Relaxed structures: Y2NiZn7

One point defect at a time was put into Y2NiZn7: Zn vacancy (site 4 of 5); Ni-on-Zn antisite (site 5 of 5); Zn interstitial. The perfect cell has 30 atoms. Its lattice was held, and the atoms relaxed.

Y2NiZn7 (P-4m2), relaxed in r2SCAN:
{"group": "P-4m2", "cell": {"a": 4.078, "c": 10.347}, "sites": [["Ni", "1a", 0, 0, 0], ["Y", "2g", 0, 0.5, 0.7583], ["Zn", "1b", 0.5, 0.5, 0], ["Zn", "1c", 0.5, 0.5, 0.5], ["Zn", "1d", 0, 0, 0.5], ["Zn", "2g", 0, 0.5, 0.1273], ["Zn", "2g", 0, 0.5, 0.3613]]}

Y2NiZn7 (P-4m2), relaxed in PBEsol:
{"group": "P-4m2", "cell": {"a": 4.031, "c": 10.364}, "sites": [["Ni", "1a", 0, 0, 0], ["Y", "2g", 0, 0.5, 0.7592], ["Zn", "1b", 0.5, 0.5, 0], ["Zn", "1c", 0.5, 0.5, 0.5], ["Zn", "1d", 0, 0, 0.5], ["Zn", "2g", 0, 0.5, 0.1288], ["Zn", "2g", 0, 0.5, 0.36]]}

Y2NiZn7 (P-4m2), relaxed in r2SCAN+rVV10:
{"group": "P-4m2", "cell": {"a": 4.059, "c": 10.316}, "sites": [["Ni", "1a", 0, 0, 0], ["Y", "2g", 0, 0.5, 0.758], ["Zn", "1b", 0.5, 0.5, 0], ["Zn", "1c", 0.5, 0.5, 0.5], ["Zn", "1d", 0, 0, 0.5], ["Zn", "2g", 0, 0.5, 0.1276], ["Zn", "2g", 0, 0.5, 0.3613]]}

A neutral Zn vacancy (site 4 of 5) in Y2NiZn7 (P-4m2), 30-atom cell, relaxed in r2SCAN:
29
Lattice="4.0781 4.0781 0 -8.1562 4.0781 0 0 0 10.3471" pbc="T T T"
Ni -4.078 4.078 0.023
Zn -6.18 4.104 1.289
Zn -1.976 4.052 1.289
Zn 2.039 4.078 1.341
Y -4.097 2.082 2.398
Y -4.059 6.074 2.398
Y 0 2.039 2.579
Zn -6.124 4.081 3.75
Zn -2.032 4.076 3.75
Zn 2.039 4.078 3.832
Zn -4.078 4.078 5.208
Zn -2.039 6.117 5.226
Zn 0.023 0.144 5.297
Zn 1.859 2.015 5.326
Zn -1.859 2.063 5.326
Zn -0.023 3.934 5.297
Zn 0.059 6.074 6.634
Zn -4.138 6.16 6.634
Y 2.039 4.078 7.802
Y -6.054 4.011 7.899
Y -2.102 4.145 7.899
Zn 0 2.039 8.511
Zn 0.062 6.04 9.123
Zn -4.14 6.194 9.123
Ni -0.045 0.225 10.225
Ni 0.045 3.853 10.225
Zn -1.827 2.027 10.268
Zn 1.827 2.051 10.268
Zn -2.039 6.117 10.346

A neutral Zn vacancy (site 4 of 5) in Y2NiZn7 (P-4m2), 30-atom cell, relaxed in PBEsol:
29
Lattice="4.0305 4.0305 0 -8.0611 4.0305 0 0 0 10.3641" pbc="T T T"
Ni -4.031 4.031 0.029
Zn -1.945 4.003 1.308
Zn -6.116 4.058 1.308
Zn 2.015 4.031 1.357
Y -4.048 2.062 2.398
Y -4.013 5.999 2.398
Y 0 2.015 2.584
Zn -6.059 4.034 3.749
Zn -2.002 4.027 3.749
Zn 2.015 4.031 3.827
Zn -4.031 4.031 5.214
Zn -2.015 6.046 5.236
Zn 0.019 0.141 5.32
Zn -1.839 2.039 5.344
Zn 1.839 1.992 5.344
Zn -0.019 3.89 5.32
Zn 0.057 6.008 6.655
Zn -4.087 6.083 6.655
Y 2.015 4.031 7.813
Y -5.984 3.959 7.915
Y -2.077 4.102 7.915
Zn 0 2.015 8.499
Zn 0.062 5.976 9.115
Zn -4.093 6.115 9.115
Ni -0.045 0.214 10.236
Ni 0.045 3.816 10.236
Zn -1.807 2.003 10.281
Zn 1.807 2.027 10.281
Zn -2.015 6.046 10.362

A neutral Zn vacancy (site 4 of 5) in Y2NiZn7 (P-4m2), 30-atom cell, relaxed in r2SCAN+rVV10:
29
Lattice="4.0588 4.0588 0 -8.1175 4.0588 0 0 0 10.3155" pbc="T T T"
Ni -4.059 4.059 0.021
Zn -2.029 6.088 0
Zn -1.967 4.032 1.289
Zn -6.151 4.086 1.289
Zn 2.029 4.059 1.339
Y -4.076 2.07 2.399
Y -4.041 6.048 2.399
Y 0 2.029 2.573
Zn -6.096 4.063 3.74
Zn -2.021 4.055 3.74
Zn 2.029 4.059 3.821
Zn -4.059 4.059 5.191
Zn -2.029 6.088 5.208
Zn 0.022 0.147 5.286
Zn 1.851 2.006 5.313
Zn -1.851 2.053 5.313
Zn -0.022 3.912 5.286
Zn 0.057 6.046 6.613
Zn -4.115 6.13 6.613
Y 2.029 4.059 7.774
Y -6.024 3.992 7.871
Y -2.094 4.126 7.871
Zn 0 2.029 8.47
Zn 0.061 6.01 9.092
Zn -4.12 6.166 9.092
Ni -0.044 0.226 10.192
Zn -1.82 2.018 10.234
Zn 1.82 2.041 10.234
Ni 0.044 3.832 10.192

A neutral Ni-on-Zn antisite (site 5 of 5) in Y2NiZn7 (P-4m2), 30-atom cell, relaxed in r2SCAN:
30
Lattice="4.0781 4.0781 0 -8.1562 4.0781 0 0 0 10.3471" pbc="T T T"
Ni -4.078 4.078 0.044
Zn -2.039 6.117 0.006
Zn -6.168 4.092 1.29
Zn -1.988 4.064 1.29
Zn 2.039 4.078 1.34
Y -4.061 2.055 2.43
Y -4.095 6.101 2.43
Y 0 2.039 2.603
Zn -6.104 4.041 3.71
Zn -2.053 4.115 3.71
Zn 2.039 4.078 3.764
Zn -2.119 2.07 5.158
Zn -4.078 4.078 5.186
Zn -0.023 4.167 5.163
Zn -6.037 6.087 5.158
Zn -2.039 6.117 5.219
Zn -4.055 8.067 5.163
Zn 0 2.039 6.494
Zn -4.1 2.084 6.707
Zn -4.056 6.072 6.707
Y 2.039 4.078 7.834
Y -1.962 4.023 7.918
Y -6.194 4.134 7.918
Ni 0 2.039 8.808
Zn 0.057 6.072 9.147
Zn -4.135 6.162 9.147
Ni -0.039 0.172 10.283
Zn -1.845 2.017 10.322
Zn 1.845 2.061 10.322
Ni 0.039 3.906 10.283

A neutral Ni-on-Zn antisite (site 5 of 5) in Y2NiZn7 (P-4m2), 30-atom cell, relaxed in PBEsol:
30
Lattice="4.0305 4.0305 0 -8.0611 4.0305 0 0 0 10.3641" pbc="T T T"
Ni -4.031 4.031 0.049
Zn -2.015 6.046 0.006
Zn -6.1 4.045 1.308
Zn -1.961 4.016 1.308
Zn 2.015 4.031 1.36
Y -4.013 2.033 2.427
Y -4.048 6.028 2.427
Y 0 2.015 2.598
Zn -6.034 3.992 3.704
Zn -2.027 4.069 3.704
Zn 2.015 4.031 3.761
Zn -2.093 2.048 5.167
Zn -4.031 4.031 5.189
Zn -0.024 4.118 5.174
Zn -5.968 6.013 5.167
Zn -2.015 6.046 5.225
Zn -4.007 7.973 5.174
Zn 0 2.015 6.516
Zn -4.053 2.064 6.724
Zn -4.008 5.997 6.724
Y -1.933 3.973 7.941
Y 2.015 4.031 7.857
Y -6.128 4.088 7.941
Ni 0 2.015 8.821
Zn 0.054 6.012 9.137
Zn -4.084 6.079 9.137
Ni -0.039 0.154 10.301
Zn -1.833 1.991 10.34
Zn 1.833 2.039 10.34
Ni 0.039 3.877 10.301

A neutral Ni-on-Zn antisite (site 5 of 5) in Y2NiZn7 (P-4m2), 30-atom cell, relaxed in r2SCAN+rVV10:
30
Lattice="4.0588 4.0588 0 -8.1175 4.0588 0 0 0 10.3155" pbc="T T T"
Ni -4.059 4.059 0.039
Zn -2.029 6.088 0.007
Zn -1.979 4.043 1.288
Zn -6.138 4.075 1.288
Zn 2.029 4.059 1.344
Y -4.044 2.044 2.427
Y -4.074 6.074 2.427
Y 0 2.029 2.596
Zn -6.073 4.024 3.697
Zn -2.044 4.094 3.697
Zn 2.029 4.059 3.756
Zn -2.108 2.061 5.145
Zn -0.025 4.144 5.147
Zn -6.01 6.057 5.145
Zn -4.034 8.032 5.147
Zn -4.059 4.059 5.17
Zn -2.029 6.088 5.199
Zn 0 2.029 6.478
Zn -4.083 2.073 6.684
Zn -4.035 6.044 6.684
Y 2.029 4.059 7.805
Y -1.957 4.005 7.891
Y -6.16 4.113 7.891
Ni 0 2.029 8.784
Zn 0.054 6.044 9.112
Zn -4.113 6.133 9.112
Ni -0.041 0.167 10.254
Zn -1.844 2.004 10.291
Zn 1.844 2.054 10.291
Ni 0.041 3.891 10.254

A neutral Zn interstitial in Y2NiZn7 (P-4m2), 30-atom cell, relaxed in r2SCAN:
31
Lattice="4.0781 4.0781 0 -8.1562 4.0781 0 0 0 10.3471" pbc="T T T"
Ni -4.028 3.873 0.136
Zn -1.832 6.03 0.071
Ni 0.059 2.088 0.803
Zn -1.792 3.849 1.231
Zn -6.235 4.19 1.206
Zn 1.801 3.87 1.506
Y -4.055 6.01 2.396
Y 0.013 6.096 2.536
Y -0.044 1.889 3.179
Zn -2.081 4.073 3.638
Zn -6.078 3.958 3.658
Zn 2.008 3.974 3.945
Zn -4.069 4.103 5.114
Zn -2.114 6.041 5.13
Zn -2.199 2.099 5.175
Zn -0.135 4.154 5.181
Zn -5.953 5.926 5.221
Zn -3.992 7.885 5.217
Zn -0.008 1.957 6.368
Zn -4.184 2.1 6.538
Zn -4.038 5.992 6.756
Y 1.98 4.051 7.55
Y -6.145 4.023 7.821
Y -1.976 4.041 7.774
Zn -0.02 2.036 8.757
Zn -4.061 2.109 8.862
Zn -3.898 5.87 9.129
Ni 0.12 4.168 10.076
Zn -6.024 6.203 10.083
Zn 3.855 3.988 10.231
Zn -2.163 1.815 10.267

A neutral Zn interstitial in Y2NiZn7 (P-4m2), 30-atom cell, relaxed in PBEsol:
31
Lattice="4.0305 4.0305 0 -8.0611 4.0305 0 0 0 10.3641" pbc="T T T"
Zn -1.818 5.957 0.095
Ni -3.967 3.803 0.189
Ni 0.05 2.019 0.828
Zn -6.179 4.166 1.212
Zn -1.737 3.789 1.262
Zn 1.795 3.834 1.508
Y -4.015 5.953 2.388
Y 0.027 6.026 2.538
Y -0.028 1.888 3.209
Zn -6 3.911 3.643
Zn -2.056 4.045 3.636
Zn 1.995 3.937 3.94
Zn -4.02 4.06 5.115
Zn -2.089 5.981 5.142
Zn -2.177 2.086 5.181
Zn -0.13 4.121 5.193
Zn -5.882 5.857 5.232
Zn -3.94 7.795 5.229
Zn -0.011 1.938 6.386
Zn -4.138 2.094 6.563
Zn -3.994 5.917 6.783
Y 1.947 4.012 7.55
Y -6.092 3.978 7.834
Y -1.938 3.988 7.773
Zn -0.04 2.001 8.768
Zn -4.037 2.095 8.874
Zn -3.851 5.743 9.138
Zn 2.085 2.121 10.067
Ni 0.121 4.1 10.083
Zn 3.822 3.913 10.201
Zn -2.146 1.802 10.266

A neutral Zn interstitial in Y2NiZn7 (P-4m2), 30-atom cell, relaxed in r2SCAN+rVV10:
31
Lattice="4.0588 4.0588 0 -8.1175 4.0588 0 0 0 10.3155" pbc="T T T"
Ni -4.006 3.853 0.139
Zn -1.829 6 0.074
Ni 0.055 2.069 0.809
Zn -1.78 3.829 1.231
Zn -6.208 4.174 1.2
Zn 1.803 3.858 1.503
Y -4.038 5.988 2.388
Y 0.016 6.064 2.526
Y -0.04 1.884 3.174
Zn -6.046 3.938 3.641
Zn -2.072 4.057 3.625
Zn 2 3.958 3.935
Zn -4.049 4.082 5.097
Zn -2.103 6.014 5.113
Zn -2.19 2.092 5.161
Zn -0.135 4.137 5.166
Zn -5.924 5.896 5.204
Zn -3.969 7.848 5.201
Zn -0.008 1.949 6.349
Zn -4.166 2.092 6.521
Zn -4.018 5.961 6.736
Y 1.972 4.032 7.524
Y -6.119 4.004 7.799
Y -1.966 4.019 7.75
Zn -0.023 2.023 8.73
Zn -4.048 2.097 8.836
Zn -3.883 5.837 9.098
Zn 2.116 2.121 10.049
Ni 0.122 4.143 10.047
Zn -2.153 1.809 10.23
Zn 3.839 3.965 10.19
